Computed properties of Cu6BrF2I3 (P31m)

This crystal was built from Cu2ClI (P3m1; itself made from CuCl by substitution) by replacing Cl by Br, then replacing 66.7% of the Br by F in an ordered pattern.

Structure relaxed by PBEsol in our DFT code. Also run on that structure: the hybrid HSE03 (our DFT code) and LAK (VASP).

Computing times, on virtual CPUs of a shared Intel Xeon (Granite Rapids) server
Method | k-points | One run
PBEsol (our DFT code) | 5×5×5 | 3.8 min on 1 CPU
LAK (VASP) | 5×5×5 | not given
HSE03 (our DFT code) | 3×3×3 | 4.5 min on 2 CPUs
One run is the wall time to compute the 12-atom cell from scratch, at fixed geometry with those k-points, plus any analysis of its bands, orbitals and charges, which differs between methods.

A machine-learned potential finds that this structure, once disturbed, distorts and gains at least 70 meV per atom. Spin-orbit coupling is left out of the properties listed below, though the crystal holds I. The formation energy's elemental references include the Br2 molecule and the I2 molecule.

Property | Method and value
Band gap (eV) | PBEsol gives 0.00, HSE03 gives 0.91, LAK gives 0.13
Formation energy (eV/atom) | PBEsol gives −0.356
Volume per atom (Å³) | PBEsol gives 20.98

It has no band gap in PBEsol. The machine-learned potential SevenNet-0 has no result, as it relaxes the crystal to another structure.

At 0 K, PBEsol finds it unstable, with imaginary vibration at the zone centre (down to 87i cm⁻¹).

The crystal is trigonal (P31m). Its primitive cell in POSCAR format:
Cu6BrF2I3
1.0
0 0 -6.1251
5.9659 3.4444 0
0 -6.8888 0
F Br Cu I
2 1 6 3
Direct
0.0198 0.3333 0
0.0198 0.6667 0.6667
0.9948 0 0.3333
0.081 0 0.985
0.081 0.3483 0.6817
0.081 0.6517 0.3333
0.6939 0.3333 0
0.6939 0.6667 0.6667
0.5968 0 0.3333
0.496 0 0.9822
0.496 0.3511 0.6844
0.496 0.6489 0.3333